Orthorhombic TaNb2W2Mo from first principles

The starting structure is that of NbWMo (Fmm2), with 1/2 of the Mo replaced by Ta in one ordered arrangement.

Method
Structure relaxed by r2SCAN in a DFT program. Relaxed separately: the hybrid HSE06.

Computing times, on virtual CPUs of a shared AMD EPYC server
Method | k-points | One run
r2SCAN | 11×8×8 | 1.7 min on 1 CPU
r2SCAN+SOC | 11×8×8 | 2.3 min on 8 CPUs
HSE06 | 9×7×7 | 60 s on 6 CPUs
One run is the wall time to compute the 6-atom cell from scratch, at fixed geometry with those k-points, plus any analysis of its bands, orbitals and charges, which differs between methods.

The plasma energy is the unscreened one, from the bands' slopes on the Fermi surface, which was sampled on a fine grid of its own, and not on the k-mesh. It is not the plasmon's energy, which is shifted by transitions between bands. Among metals that have been measured, Drude fits to optical data mostly come within 10% of such values for simple and noble metals. They are up to about 40% lower for transition metals and their compounds, and lower still for strongly correlated ones. The mean over directions is a root mean square. Spin-orbit coupling can matter with Ta and W: in tests on metals with 5d elements, it lowered the plasma energy by 5% typically and 17% at most. The resistivity is only the part that phonons cause in a perfect, ordered crystal, by the Boltzmann equation with harmonic phonons and no thermal expansion. In tests, half of 74 compounds measured 1.1 to 2 times r2SCAN's value, or 1.2 to 2.1 times PBEsol's, in part from their defects. A quarter measured more, carbides often several times as much, and a few about a third less than was computed. Spin-orbit coupling is left out, and can matter with Ta or W: in tests with Ta, W, Re, Ir and Pt, leaving it out put the resistivity 4 to 36% low. The mean over directions is the inverse of the mean conductivity, and is near a polycrystal's value. HSE06 tends to make a metal's bands too wide and its moments too large, so a GGA is often nearer to measurement.

Structure
The crystal is orthorhombic (Amm2). Its primitive cell in POSCAR format:
TaNb2W2Mo
1.0
3.2122 0 0
0 2.2668 6.9046
0 -2.2668 6.9046
Nb Mo Ta W
2 1 1 2
Direct
0.5 0.1664 0.1664
0 0.6701 0.6701
0 0.9966 0.9966
0.5 0.4967 0.4967
0.5 0.8372 0.8372
0 0.333 0.333

Properties
Method | Formation energy (eV/atom) | Volume per atom (Å³) | Resistivity from phonons at 300 K (mean over directions), in μΩ cm | Drude plasma energy (mean over directions), in eV
r2SCAN | −0.081 | 16.76 | 7.3 | 7.08
HSE06 | −0.082 | 16.63 | n/a | n/a

It has no band gap in r2SCAN. It has none in HSE06 either.

Stability
At 0 K, r2SCAN finds no imaginary vibration in a supercell of 216 atoms.